La4BiSbO4 (Cmmm)

This crystal was derived from La2BiO2 (I4/mmm) by replacing 50% of the Bi by Sb in an ordered pattern.

How was it computed?
Our DFT code relaxed the cell in r2SCAN, with our DFT code's soft PAW datasets, plane waves to 500 eV, Gaussian smearing of 0.1 eV. A copy was also relaxed with the hybrid HSE06 (our DFT code) and PBEsol (our DFT code).

Computing times, on virtual CPUs of a shared AMD EPYC server
Method | k-points | One run
r2SCAN (our DFT code) | 6×6×6 | 97 s on 1 CPU
PBEsol (our DFT code) | 6×6×6 | 45 s on 1 CPU
MS-PBEl (VASP) | 6×6×6 | not given
r2SCAN+D3(BJ) (our DFT code) | 6×6×6 | 58 s on 1 CPU
HSE06 (our DFT code) | 6×6×6 | 53 s on 8 CPUs
HISS (our DFT code) | 6×6×6 | 55 s on 8 CPUs
One run is the wall time to compute the 10-atom cell from scratch, at fixed geometry with those k-points, plus any analysis of its bands, orbitals and charges, which differs between methods.

HSE06 tends to make a metal's bands too wide and its moments too large, so a GGA is often nearer to measurement. The density of states is a broadened average over interpolated bands, and can be 20% or more from the value at the Fermi level itself.

Where are the atoms?
data_La4BiSbO4
_symmetry_space_group_name_H-M 'Cmmm'
_symmetry_Int_Tables_number 65
_cell_length_a 5.749
_cell_length_b 14.125
_cell_length_c 5.749
_cell_angle_alpha 90
_cell_angle_beta 90
_cell_angle_gamma 90
loop_
_atom_site_label
_atom_site_fract_x
_atom_site_fract_y
_atom_site_fract_z
O1 0.25 0.25 0.2501
La1 0 0.3364 0
La2 0 0.1635 0.5
Sb1 0 0 0
Bi1 0 0.5 0.5

What is known of its stability?
At 0 K, r2SCAN finds no imaginary vibration at the zone centre.

What does the calculation predict?
Property | Method and value
Formation energy (eV/atom) | r2SCAN gives −2.946, HSE06 gives −2.827, PBEsol gives −2.734
Volume per atom (Å³) | r2SCAN gives 23.34, HSE06 gives 23.21, PBEsol gives 22.52
Bulk modulus (GPa) | HSE06 gives 66, PBEsol gives 67
Density of states within 0.4 eV of E_F (states/eV per atom) | r2SCAN gives 0.17, HSE06 gives 0.14, PBEsol gives 0.17
Shear modulus (GPa) | HSE06 gives 33, PBEsol gives 33

It has no band gap in r2SCAN, and the states at the Fermi level are mainly Bi p and Sb p. It has none in HSE06 or HISS either. LDA in the program GPAW has no result, as it didn't converge within the allowed steps.